Computed properties of Ac2HfN2O2 (I4/mmm)

Ac2HfN2O2 was modelled from Ac2HfN2S2 (I4/mmm) by replacing S by O.

HSE06: hybrid DFT (VASP), gave the structure
r2SCAN: meta-GGA DFT (VASP), relaxed for itself
SevenNet-0: machine-learned potential, relaxed for itself

Computing times, on virtual CPUs of a shared Intel Xeon server
Method | k-points | One run
HSE06 (VASP) | 3×3×3 | 5.8 min on 4 CPUs
r2SCAN (VASP) | 6×6×6 | 2.8 min on 1 CPU
revTPSS (VASP) | 6×6×6 | 2.1 min on 2 CPUs
mBEEF (VASP) | 6×6×6 | 2.3 min on 1 CPU
revPBE0 (VASP) | 3×3×3 | 3.7 min on 4 CPUs
SevenNet-0 | n/a | under 1 s on 1 CPU
One run is the wall time to compute the 7-atom cell from scratch, at fixed geometry with those k-points, plus any analysis of its bands, orbitals and charges, which differs between methods. Semilocal runs correct the energies, forces and stresses of HSE06 (VASP) for a coarse k-mesh, and a single run's time leaves them out.

A machine-learned potential finds that this structure, once disturbed, distorts and gains at least 27 meV per atom. Spin-orbit coupling is left out of the properties listed below, though the crystal holds Ac. Optical values are for the mean permittivity over polarisations, from direct transitions, broadened by 0.1 eV or more, and lack excitons, local fields and phonons. They have a k-mesh of their own (10×10×10), which can leave them a few per cent off. The onset of absorption is not the band gap. In tests on known crystals, it was typically 23% too low in PBEsol and 8% too low in r2SCAN. For HSE06 they come from its own bands, often on a coarser mesh. In tests on transparent crystals, the index at 589 nm was typically 11% too high in PBEsol and 6% too high in r2SCAN, and 3 or 4% off with the hybrid HSE06. The HSE06 k-mesh is coarse, which can put its gap about 0.1 eV off.

Property | Method and value
Band gap (eV) | HSE06 gives 2.22, r2SCAN gives 1.44
Formation energy (eV/atom) | HSE06 gives −2.497, r2SCAN gives −2.667, SevenNet-0 gives −2.397
Volume per atom (Å³) | HSE06 gives 16.32, r2SCAN gives 16.47, SevenNet-0 gives 16.79
Onset of strong absorption (10 per μm), in eV | r2SCAN gives 3.77
Reflectance at 589 nm (%) | HSE06 gives 18.1, r2SCAN gives 19.1
Refractive index at 589 nm | HSE06 gives 2.48, r2SCAN gives 2.51

In HSE06 the gap is nearly direct; the conduction edge is mainly Hf d and Ac d. revPBE0 typically makes a semiconductor's gap 0.6 eV too wide. The hybrid revPBE0 in the program VASP disagrees on the band gap, giving 2.84 eV.

At 0 K, PBEsol in the program VASP finds it unstable, with imaginary vibration at the zone centre (down to 44i cm⁻¹).

{"space_group": "I4/mmm (No. 139)", "abc_angstrom": [4.239, 4.239, 12.717], "angles": [90, 90, 90], "sites": [["N", "4c", 0, 0.5, 0], ["O", "4e", 0, 0, 0.1713], ["Hf", "2a", 0, 0, 0], ["Ac", "4e", 0, 0, 0.3644]]}

Hf has 4 N at 2.12 and 2 O at 2.18 Å.